Crystal record: Hf6C2O (P-31m)

Hf6C2O was built from Hf6C2N (P-31m) by replacing N by O.

How was it computed?
Structure relaxed by r2SCAN in the program VASP. Relaxed separately: PBEsol (GPAW) and the machine-learned potential SevenNet-0.

Computing times, on virtual CPUs of a shared Intel Xeon server
Method | k-points | One run
r2SCAN (VASP) | 7×7×6 | not given
r2SCAN (GPAW) | 7×7×6 | 3.8 min on 8 CPUs
PBEsol (GPAW) | 7×7×6 | 4.9 min on 2 CPUs
r2SCAN-L (VASP) | 7×7×6 | not given
SevenNet-0 | n/a | under 1 s on 1 CPU
One run is the wall time to compute the 9-atom cell from scratch, at fixed geometry with those k-points, plus any analysis of its bands, orbitals and charges, which differs between methods.

The formation energy's elemental references include diamond-cubic C. The density of states is a broadened average over interpolated bands, and can be 20% or more from the value at the Fermi level itself.

What does the calculation predict?
Formation energy (eV/atom): r2SCAN gives −1.187, PBEsol gives −1.065, SevenNet-0 gives −1.138
Volume per atom (Å³): r2SCAN gives 15.88, PBEsol gives 15.69, SevenNet-0 gives 15.95
Bulk modulus (GPa): SevenNet-0 gives 182
Density of states at E_F (states/eV per atom): r2SCAN gives 0.77, PBEsol gives 0.84

It has no band gap in r2SCAN, and the states at the Fermi level are mainly Hf d.

What is known of its stability?
At 0 K, SevenNet-0 finds no imaginary vibration in a supercell of 72 atoms.

Where are the atoms?
Trigonal, P-31m (No. 162), with a = 5.618 Å, c = 5.227 Å
C 2c (1/3, 2/3, 0)
O 1a (0, 0, 0)
Hf 6k (0, 0.3363, 0.248)